Relaxed structures: MoNiAu2

Films of MoNiAu2 with (110) faces were cut to different thicknesses. Each has the bulk's composition, and bare surfaces. The in-plane lattice was held at the bulk's, and all atoms relaxed.

MoNiAu2 (P4mm), relaxed in r2SCAN+rVV10:
{"group": "P4mm", "cell": {"a": 2.757, "c": 7.867}, "sites": [["Au", "1a", 0, 0, 0.5545], ["Au", "1b", 0.5, 0.5, 0.2685], ["Mo", "1a", 0, 0, 0.0001], ["Ni", "1b", 0.5, 0.5, 0.7907]]}

The (110) surface of MoNiAu2 (P4mm), 3.9 Å film, relaxed in r2SCAN:
8
Lattice="7.9214 0 0 0 3.9112 0 0 0 14.9465" pbc="T T F"
Au 5.722 0 6.419
Au 3.571 1.956 6.38
Ni 1.765 0 6.707
Mo 7.844 1.956 6.697
Mo 7.844 0 8.249
Ni 1.765 1.956 8.239
Au 5.722 1.956 8.528
Au 3.571 0 8.567

The (110) surface of MoNiAu2 (P4mm), 3.9 Å film, relaxed in PBEsol:
8
Lattice="7.82 0 0 0 3.893 0 0 0 14.9465" pbc="T T F"
Au 5.638 0 6.435
Au 3.544 1.946 6.401
Ni 1.745 0 6.707
Mo 7.733 1.946 6.696
Ni 1.745 1.946 8.239
Mo 7.733 0 8.251
Au 3.544 0 8.546
Au 5.638 1.946 8.512

The (110) surface of MoNiAu2 (P4mm), 3.9 Å film, relaxed in r2SCAN+rVV10:
8
Lattice="7.8673 0 0 0 3.8987 0 0 0 14.9465" pbc="T T F"
Au 5.677 0 6.421
Au 3.548 1.949 6.38
Ni 1.756 0 6.7
Mo 7.792 1.949 6.693
Ni 1.756 1.949 8.247
Mo 7.792 0 8.253
Au 5.677 1.949 8.526
Au 3.548 0 8.566

The (110) surface of MoNiAu2 (P4mm), 5.8 Å film, relaxed in r2SCAN:
12
Lattice="7.9214 0 0 0 3.9112 0 0 0 16.893" pbc="T T F"
Au 5.818 0 6.339
Au 3.45 1.956 6.344
Ni 1.659 0 6.723
Mo 0.072 1.956 6.772
Au 3.645 0 8.447
Mo 7.749 0 8.447
Ni 1.79 1.956 8.447
Au 5.681 1.956 8.447
Mo 0.072 1.956 10.121
Ni 1.659 0 10.17
Au 3.45 1.956 10.549
Au 5.818 0 10.554

The (110) surface of MoNiAu2 (P4mm), 5.8 Å film, relaxed in PBEsol:
12
Lattice="7.82 0 0 0 3.893 0 0 0 16.893" pbc="T T F"
Au 5.713 0 6.375
Au 3.447 1.946 6.383
Ni 1.644 0 6.701
Mo 0.054 1.946 6.746
Au 3.593 0 8.447
Mo 7.672 0 8.447
Ni 1.733 1.946 8.447
Au 5.628 1.946 8.447
Mo 0.054 1.946 10.147
Ni 1.644 0 10.192
Au 5.713 0 10.518
Au 3.447 1.946 10.51

The (110) surface of MoNiAu2 (P4mm), 5.8 Å film, relaxed in r2SCAN+rVV10:
12
Lattice="7.8673 0 0 0 3.8987 0 0 0 16.893" pbc="T T F"
Au 5.762 0 6.35
Au 3.443 1.949 6.357
Ni 1.651 0 6.707
Mo 0.071 1.949 6.75
Au 3.613 0 8.447
Mo 7.708 0 8.447
Ni 1.761 1.949 8.447
Au 5.649 1.949 8.447
Mo 0.071 1.949 10.143
Ni 1.651 0 10.186
Au 5.762 0 10.543
Au 3.443 1.949 10.536

The (110) surface of MoNiAu2 (P4mm), 7.8 Å film, relaxed in r2SCAN:
16
Lattice="7.9214 0 0 0 3.9112 0 0 0 18.8395" pbc="T T F"
Au 5.882 0 6.295
Au 3.382 1.956 6.354
Mo 0.102 1.956 6.732
Ni 1.692 0 6.758
Au 3.626 0 8.404
Mo 7.804 0 8.401
Au 5.726 1.956 8.365
Ni 1.669 1.956 8.566
Ni 1.669 0 10.273
Au 3.626 1.956 10.436
Mo 7.804 1.956 10.439
Au 5.726 0 10.475
Mo 0.102 0 12.108
Ni 1.692 1.956 12.081
Au 3.382 0 12.485
Au 5.882 1.956 12.545

The (110) surface of MoNiAu2 (P4mm), 7.8 Å film, relaxed in PBEsol:
16
Lattice="7.82 0 0 0 3.893 0 0 0 18.8395" pbc="T T F"
Au 5.748 0 6.345
Au 3.403 1.946 6.395
Mo 0.077 1.946 6.728
Ni 1.679 0 6.753
Au 3.579 0 8.417
Mo 7.703 0 8.401
Au 5.657 1.946 8.383
Ni 1.654 1.946 8.554
Ni 1.654 0 10.285
Au 3.579 1.946 10.422
Mo 7.703 1.946 10.439
Au 5.657 0 10.457
Mo 0.077 0 12.112
Ni 1.679 1.946 12.087
Au 3.403 0 12.444
Au 5.748 1.946 12.495

The (110) surface of MoNiAu2 (P4mm), 7.8 Å film, relaxed in r2SCAN+rVV10:
16
Lattice="7.8673 0 0 0 3.8987 0 0 0 18.8395" pbc="T T F"
Au 5.807 0 6.313
Au 3.392 1.949 6.365
Ni 1.686 0 6.748
Mo 0.095 1.949 6.726
Au 3.595 0 8.41
Mo 7.753 0 8.401
Au 5.686 1.949 8.374
Ni 1.664 1.949 8.56
Ni 1.664 0 10.28
Au 3.595 1.949 10.43
Mo 7.753 1.949 10.439
Au 5.686 0 10.465
Mo 0.095 0 12.113
Ni 1.686 1.949 12.091
Au 3.392 0 12.474
Au 5.807 1.949 12.526
